Relaxed structures: PbSe

Biaxial strain was applied to PbSe in the (111) plane. Positive strain is tensile. The atoms and the rest of the lattice relaxed, so that the only stress is the imposed one.

PbSe (Fm-3m), +0.5% biaxial strain in the (111) plane, relaxed in PBEsol (VASP):
{"group": "R-3m", "cell": {"a": 4.337, "c": 10.513}, "sites": [["Pb", "3b", 0, 0, 0.5], ["Se", "3a", 0, 0, 0]]}

PbSe (Fm-3m), +1% biaxial strain in the (111) plane, relaxed in PBEsol (VASP):
{"group": "R-3m", "cell": {"a": 4.359, "c": 10.455}, "sites": [["Pb", "3b", 0, 0, 0.5], ["Se", "3a", 0, 0, 0]]}

PbSe (Fm-3m), +1% biaxial strain in the (111) plane, other dimensions held, relaxed in PBEsol (VASP):
{"group": "R-3m", "cell": {"a": 4.359, "c": 10.57}, "sites": [["Pb", "3b", 0, 0, 0.5], ["Se", "3a", 0, 0, 0]]}
